Relaxed structures: MnCo3

In MnCo3, every Co atom was replaced by Fe, Ni, Pd or Pt. Each began in the structure of MnCo3, and the atoms and the lattice relaxed within its symmetry.

MnCo3 (Pm-3m), spin-polarized, relaxed in r2SCAN (our DFT code):
{"group": "Pm-3m", "cell": {"a": 3.608}, "sites": [["Co", "3c", 0, 0.5, 0.5], ["Mn", "1a", 0, 0, 0]]}

MnCo3 (Pm-3m), spin-polarized, relaxed in PBEsol (GPAW):
{"group": "Pm-3m", "cell": {"a": 3.448}, "sites": [["Co", "3c", 0, 0.5, 0.5], ["Mn", "1a", 0, 0, 0]]}

MnCo3 (Pm-3m), spin-polarized, relaxed in r2SCAN+rVV10 (VASP):
{"group": "Pm-3m", "cell": {"a": 3.593}, "sites": [["Co", "3c", 0, 0.5, 0.5], ["Mn", "1a", 0, 0, 0]]}

MnFe3 (Pm-3m), spin-polarized, relaxed in r2SCAN (our DFT code):
{"group": "Pm-3m", "cell": {"a": 3.713}, "sites": [["Fe", "3c", 0, 0.5, 0.5], ["Mn", "1a", 0, 0, 0]]}

MnFe3 (Pm-3m), spin-polarized, relaxed in PBEsol (GPAW) (doubtful):
{"group": "Pm-3m", "cell": {"a": 3.475}, "sites": [["Fe", "3c", 0, 0.5, 0.5], ["Mn", "1a", 0, 0, 0]]}

MnFe3 (Pm-3m), spin-polarized, relaxed in r2SCAN+rVV10 (VASP):
{"group": "Pm-3m", "cell": {"a": 3.699}, "sites": [["Fe", "3c", 0, 0.5, 0.5], ["Mn", "1a", 0, 0, 0]]}

MnPd3 (Pm-3m), spin-polarized, relaxed in r2SCAN+rVV10 (VASP):
{"group": "Pm-3m", "cell": {"a": 3.889}, "sites": [["Mn", "1a", 0, 0, 0], ["Pd", "3c", 0, 0.5, 0.5]]}

MnPt3 (Pm-3m), held on the lattice of MnCo3, spin-polarized, relaxed in r2SCAN (our DFT code):
{"group": "Pm-3m", "cell": {"a": 3.422}, "sites": [["Mn", "1a", 0, 0, 0], ["Pt", "3c", 0, 0.5, 0.5]]}

MnPt3 (Pm-3m), held on the lattice of MnCo3, spin-polarized, relaxed in PBEsol (GPAW):
{"group": "Pm-3m", "cell": {"a": 3.425}, "sites": [["Mn", "1a", 0, 0, 0], ["Pt", "3c", 0, 0.5, 0.5]]}

MnPt3 (Pm-3m), held on the lattice of MnCo3, spin-polarized, relaxed in r2SCAN+rVV10 (VASP):
{"group": "Pm-3m", "cell": {"a": 3.412}, "sites": [["Mn", "1a", 0, 0, 0], ["Pt", "3c", 0, 0.5, 0.5]]}
